Computed properties of Mo3N2 (R-3c)

This crystal was built from Zr3N2 (R-3c) by replacing Zr by Mo.

Structure relaxed by r2SCAN in our DFT code. Relaxed separately: the hybrid HSE06 (our DFT code).

Computing times, on virtual CPUs of a shared AMD EPYC server
Method | k-points | One run
r2SCAN (our DFT code) | 7×7×7 | 38 s on 1 CPU
r2SCAN+D3(BJ) (our DFT code) | 7×7×7 | 25 s on 1 CPU
HSE06 (our DFT code) | 7×7×7 | 54 s on 6 CPUs
HSE12 (our DFT code) | 7×7×7 | 59 s on 6 CPUs
PBEsol+DMFT (w2dynamics) | 8×8×8 | not given
One run is the wall time to compute the 10-atom cell from scratch, at fixed geometry with those k-points, plus any analysis of its bands, orbitals and charges, which differs between methods. DMFT's k-points and times are for primitive cells, which can have fewer atoms, and one run covers its bands and all the iterations of its loop.

The resistivity is only the part that phonons cause in a perfect, ordered crystal, by the Boltzmann equation with harmonic phonons and no thermal expansion. In tests, half of 74 compounds measured 1.1 to 2 times r2SCAN's value, or 1.2 to 2.1 times PBEsol's, in part from their defects. A quarter measured more, carbides often several times as much, and a few about a third less than was computed. With a mean free path under about 3 nm a real metal's resistivity begins to saturate. That is left out, and may be why PBEsol puts titanium's and vanadium's about 25% high. Vanadium's is 60% high in r2SCAN, which makes its coupling too strong. The mean over directions is the inverse of the mean conductivity, and is near a polycrystal's value. HSE06 tends to make a metal's bands too wide and its moments too large, so a GGA is often nearer to measurement.

The crystal is trigonal (R-3c). Its primitive cell in extended XYZ format, in Å:
10
Lattice="2.5023 1.4447 5.2233 -2.5023 1.4447 5.2233 0 -2.8894 5.2233" pbc="T T T"
N 0 0 10.38
N 0 0 5.29
N 0 0 13.125
N 0 0 2.545
Mo -0.834 -1.445 6.529
Mo 0.834 1.445 9.141
Mo 1.668 0 6.529
Mo -1.668 0 9.141
Mo -0.834 1.445 6.529
Mo 0.834 -1.445 9.141

Property | Method and value
Formation energy (eV/atom) | r2SCAN gives −0.345, HSE06 gives −0.256
Volume per atom (Å³) | r2SCAN gives 11.33, HSE06 gives 11.08
Resistivity from phonons at 300 K (mean over directions), in μΩ cm | r2SCAN gives 47.7

It has no band gap in r2SCAN, and the states at the Fermi level are mainly Mo d. It has none in HSE06 or HSE12 either. GAM in the program VASP disagrees on the formation energy, giving 0.229 eV/atom. Dynamical mean-field theory (PBEsol+DMFT in w2dynamics; U = 3.7 eV and J = 0.53 eV on Mo d; a static U of 6 eV on N p) describes the paramagnet at 600 K. Such results depend on U and J, and some true Mott insulators stay metals. The paramagnet is a Fermi liquid. It has a mass enhancement of 1.1 and no large unscreened d moment.

At 0 K, r2SCAN finds no imaginary vibration in a supercell of 80 atoms.